Relaxed structures: Ca5Mg4Y

Films of Ca5Mg4Y with (110) faces were cut to different thicknesses. Each has the bulk's composition, and bare surfaces. The in-plane lattice was held at the bulk's, and all atoms relaxed.

The (110) surface of Ca5Mg4Y (P4/mmm), 5.5 Å film, relaxed in r2SCAN:
20
Lattice="21.404 0 0 0 5.5281 0 0 0 15.7281" pbc="T T F"
Ca 8.706 2.764 5.598
Ca 12.698 2.764 5.598
Ca 0 2.764 6.449
Ca 4.692 2.764 6.478
Ca 16.712 2.764 6.478
Mg 2.311 0 6.951
Mg 7.228 0 6.978
Y 10.702 0 6.98
Mg 14.176 0 6.978
Mg 19.093 0 6.951
Mg 7.228 2.764 8.75
Y 10.702 2.764 8.748
Mg 14.176 2.764 8.75
Mg 2.311 2.764 8.777
Mg 19.093 2.764 8.777
Ca 0 0 9.279
Ca 4.692 0 9.25
Ca 16.712 0 9.25
Ca 8.706 0 10.131
Ca 12.698 0 10.131

The (110) surface of Ca5Mg4Y (P4/mmm), 5.5 Å film, relaxed in PBEsol:
20
Lattice="21.0014 0 0 0 5.4596 0 0 0 15.7281" pbc="T T F"
Ca 8.566 2.73 5.631
Ca 12.436 2.73 5.631
Ca 0 2.73 6.47
Ca 4.593 2.73 6.487
Ca 16.409 2.73 6.487
Mg 2.266 0 6.935
Mg 18.735 0 6.935
Mg 7.071 0 6.978
Y 10.501 0 7.014
Mg 13.93 0 6.978
Mg 7.071 2.73 8.75
Y 10.501 2.73 8.714
Mg 13.93 2.73 8.75
Mg 2.266 2.73 8.793
Mg 18.735 2.73 8.793
Ca 4.593 0 9.241
Ca 16.409 0 9.241
Ca 0 0 9.258
Ca 8.566 0 10.097
Ca 12.436 0 10.097

The (110) surface of Ca5Mg4Y (P4/mmm), 8.2 Å film, relaxed in r2SCAN:
30
Lattice="21.404 0 0 0 5.5281 0 0 0 18.4562" pbc="T T F"
Ca 0 2.764 6.422
Ca 4.003 2.764 6.424
Ca 17.401 2.764 6.424
Mg 1.977 0 6.57
Mg 6.011 0 6.583
Mg 15.393 0 6.583
Mg 19.427 0 6.57
Ca 8.155 2.764 6.569
Ca 13.249 2.764 6.569
Y 10.702 0 7.316
Ca 0 0 9.228
Ca 3.96 0 9.228
Ca 7.85 0 9.228
Ca 13.554 0 9.228
Ca 17.444 0 9.228
Mg 1.964 2.764 9.228
Mg 5.899 2.764 9.228
Y 10.702 2.764 9.228
Mg 15.505 2.764 9.228
Mg 19.44 2.764 9.228
Y 10.702 0 11.14
Mg 1.977 0 11.886
Mg 6.011 0 11.873
Mg 15.393 0 11.873
Mg 19.427 0 11.886
Ca 8.155 2.764 11.887
Ca 13.249 2.764 11.887
Ca 0 2.764 12.034
Ca 4.003 2.764 12.032
Ca 17.401 2.764 12.032

The (110) surface of Ca5Mg4Y (P4/mmm), 8.2 Å film, relaxed in PBEsol:
30
Lattice="21.0014 0 0 0 5.4596 0 0 0 18.4562" pbc="T T F"
Ca 3.948 2.73 6.439
Ca 17.053 2.73 6.439
Ca 0 2.73 6.459
Mg 1.959 0 6.593
Mg 5.923 0 6.589
Mg 15.078 0 6.589
Mg 19.043 0 6.593
Ca 8.044 2.73 6.596
Ca 12.958 2.73 6.596
Y 10.501 0 7.36
Ca 0 0 9.228
Ca 3.911 0 9.228
Ca 7.704 0 9.228
Ca 13.298 0 9.228
Ca 17.091 0 9.228
Mg 1.943 2.73 9.228
Mg 5.813 2.73 9.228
Y 10.501 2.73 9.228
Mg 15.188 2.73 9.228
Mg 19.059 2.73 9.228
Y 10.501 0 11.096
Mg 1.959 0 11.864
Mg 5.923 0 11.867
Mg 15.078 0 11.867
Mg 19.043 0 11.864
Ca 8.044 2.73 11.86
Ca 12.958 2.73 11.86
Ca 0 2.73 11.997
Ca 3.948 2.73 12.017
Ca 17.053 2.73 12.017

The (110) surface of Ca5Mg4Y (P4/mmm), 10.9 Å film, relaxed in r2SCAN:
40
Lattice="21.404 0 0 0 5.5281 0 0 0 21.1842" pbc="T T F"
Ca 0 2.764 6.052
Ca 3.984 2.764 6.052
Ca 17.42 2.764 6.052
Mg 1.977 0 6.607
Mg 19.427 0 6.607
Mg 5.973 0 6.724
Mg 15.431 0 6.724
Ca 8.272 2.764 6.732
Ca 13.132 2.764 6.732
Y 10.702 0 7.682
Mg 1.933 2.764 8.773
Mg 19.471 2.764 8.773
Mg 5.692 2.764 8.859
Mg 15.712 2.764 8.859
Ca 0 0 9.34
Ca 3.837 0 9.342
Ca 17.567 0 9.342
Ca 7.712 0 9.461
Ca 13.692 0 9.461
Y 10.702 2.764 9.632
Y 10.702 0 11.552
Ca 7.712 2.764 11.723
Ca 13.692 2.764 11.723
Ca 0 2.764 11.844
Ca 3.837 2.764 11.842
Ca 17.567 2.764 11.842
Mg 5.692 0 12.325
Mg 15.712 0 12.325
Mg 1.933 0 12.411
Mg 19.471 0 12.411
Y 10.702 2.764 13.502
Ca 8.272 0 14.452
Ca 13.132 0 14.452
Mg 5.973 2.764 14.46
Mg 15.431 2.764 14.46
Mg 1.977 2.764 14.577
Mg 19.427 2.764 14.577
Ca 0 0 15.133
Ca 3.984 0 15.132
Ca 17.42 0 15.132

The (110) surface of Ca5Mg4Y (P4/mmm), 10.9 Å film, relaxed in PBEsol:
40
Lattice="21.0014 0 0 0 5.4596 0 0 0 21.1842" pbc="T T F"
Ca 0 2.73 6.048
Ca 3.913 2.73 6.094
Ca 17.089 2.73 6.094
Mg 1.915 0 6.645
Mg 19.087 0 6.645
Mg 5.882 0 6.766
Mg 15.119 0 6.766
Ca 8.167 2.73 6.796
Ca 12.834 2.73 6.796
Y 10.501 0 7.759
Mg 1.878 2.73 8.781
Mg 19.124 2.73 8.781
Mg 5.594 2.73 8.886
Mg 15.408 2.73 8.886
Ca 0 0 9.365
Ca 3.758 0 9.353
Ca 17.244 0 9.353
Ca 7.567 0 9.483
Ca 13.434 0 9.483
Y 10.501 2.73 9.657
Y 10.501 0 11.527
Ca 7.567 2.73 11.701
Ca 13.434 2.73 11.701
Ca 0 2.73 11.819
Ca 3.758 2.73 11.831
Ca 17.244 2.73 11.831
Mg 5.594 0 12.298
Mg 15.408 0 12.298
Mg 1.878 0 12.403
Mg 19.124 0 12.403
Y 10.501 2.73 13.426
Ca 8.167 0 14.388
Ca 12.834 0 14.388
Mg 5.882 2.73 14.418
Mg 15.119 2.73 14.418
Mg 1.915 2.73 14.54
Mg 19.087 2.73 14.54
Ca 0 0 15.137
Ca 3.913 0 15.09
Ca 17.089 0 15.09
